Relaxed structures: InGaB2P2Sb2

The amount of Si in InGaB2P2Sb2 was varied, by putting it in place of one In atom (site 2 of 2) in cells of 48 and 32 atoms. In each cell the atoms and the lattice relaxed.

InGaB2P2Sb2 (P3m1), relaxed in LDA (VASP):
{"group": "P3m1", "cell": {"a": 3.781, "c": 25.569}, "sites": [["B", "1b", "1/3", "2/3", 0.256], ["B", "1b", "1/3", "2/3", 0.5139], ["B", "1b", "1/3", "2/3", 0.7563], ["B", "1b", "1/3", "2/3", 0.9985], ["Ga", "1a", 0, 0, 0.6243], ["Ga", "1a", 0, 0, 0.8667], ["In", "1a", 0, 0, 0.1182], ["In", "1a", 0, 0, 0.3758], ["P", "1b", "1/3", "2/3", 0.0751], ["P", "1b", "1/3", "2/3", 0.3327], ["P", "1b", "1/3", "2/3", 0.5912], ["P", "1b", "1/3", "2/3", 0.8336], ["Sb", "1a", 0, 0, 0.2264], ["Sb", "1a", 0, 0, 0.484], ["Sb", "1a", 0, 0, 0.7264], ["Sb", "1a", 0, 0, 0.9688]]}

Si substituting for In (site 2 of 2) in InGaB2P2Sb2 (P3m1), 16.7% Si, relaxed in LDA (VASP):
{"group": "P31m", "cell": {"a": 6.514, "c": 25.595}, "sites": [["B", "3c", 0, 0.3317, 0.2569], ["B", "3c", 0, 0.333, 0.5137], ["B", "3c", 0, 0.3331, 0.7564], ["B", "3c", 0, 0.3338, 0.9987], ["Ga", "1a", 0, 0, 0.6239], ["Ga", "1a", 0, 0, 0.8668], ["Ga", "2b", "1/3", "2/3", 0.6242], ["Ga", "2b", "1/3", "2/3", 0.8667], ["In", "1a", 0, 0, 0.1181], ["In", "2b", "1/3", "2/3", 0.1193], ["In", "2b", "1/3", "2/3", 0.3769], ["P", "3c", 0, 0.3135, 0.3334], ["P", "3c", 0, 0.333, 0.5907], ["P", "3c", 0, 0.3333, 0.8335], ["P", "3c", 0, 0.3343, 0.0751], ["Sb", "1a", 0, 0, 0.2261], ["Sb", "1a", 0, 0, 0.481], ["Sb", "1a", 0, 0, 0.7261], ["Sb", "1a", 0, 0, 0.9689], ["Sb", "2b", "1/3", "2/3", 0.2276], ["Sb", "2b", "1/3", "2/3", 0.4848], ["Sb", "2b", "1/3", "2/3", 0.7262], ["Sb", "2b", "1/3", "2/3", 0.9688], ["Si", "1a", 0, 0, 0.3686]]}

Si substituting for In (site 2 of 2) in InGaB2P2Sb2 (P3m1), 25% Si, spin-polarized, relaxed in LDA (VASP):
32
Lattice="3.7744 0 0 -1.8872 3.2687 0 0 0 50.4263" pbc="T T T"
B 0 2.179 0.189
P 0 2.179 2.149
In 0 0 3.254
Sb 0 0 6.027
B 0 2.179 6.733
P 0 2.179 8.677
Si 0 0 9.353
Sb 0 0 11.921
B 0 2.179 12.649
P 0 2.179 14.621
Ga 0 0 15.461
Sb 0 0 18.074
B 0 2.179 18.841
P 0 2.179 20.818
Ga 0 0 21.664
Sb 0 0 24.276
B 0 2.179 25.036
P 0 2.179 26.994
In 0 0 28.103
Sb 0 0 30.869
B 0 2.179 31.626
P 0 2.179 33.584
In 0 0 34.692
Sb 0 0 37.458
B 0 2.179 38.222
P 0 2.179 40.198
Ga 0 0 41.045
Sb 0 0 43.656
B 0 2.179 44.423
P 0 2.179 46.399
Ga 0 0 47.246
Sb 0 0 49.857
